Relaxed structures: HfB2

In HfB2, a fraction x of the Hf atoms was replaced by V. Every composition used one cell of 9 atoms with 3 of these sites, and the atoms and the lattice relaxed.

Hf2VB6 (R-3m), relaxed in LDA (Quantum ESPRESSO):
{"group": "R-3m", "cell": {"a": 5.291, "c": 9.968}, "sites": [["B", "18g", 0, 0.3356, 0.5], ["Hf", "6c", 0, 0, 0.3339], ["V", "3a", 0, 0, 0]]}
